Relaxed structures: TaMoCN

In TaMoCN, every Mo atom was replaced by Ti or W. Each began in the structure of TaMoCN, and the atoms and the lattice relaxed within its symmetry.

TaTiCN (P3m1), held on the lattice of TaMoCN, relaxed in PBE (GPAW):
{"group": "P3m1", "cell": {"a": 2.934, "c": 5.784}, "sites": [["C", "1a", 0, 0, 0.7428], ["N", "1c", "2/3", "1/3", 0.2585], ["Ta", "1b", "1/3", "2/3", 0.9981], ["Ti", "1b", "1/3", "2/3", 0.5006]]}
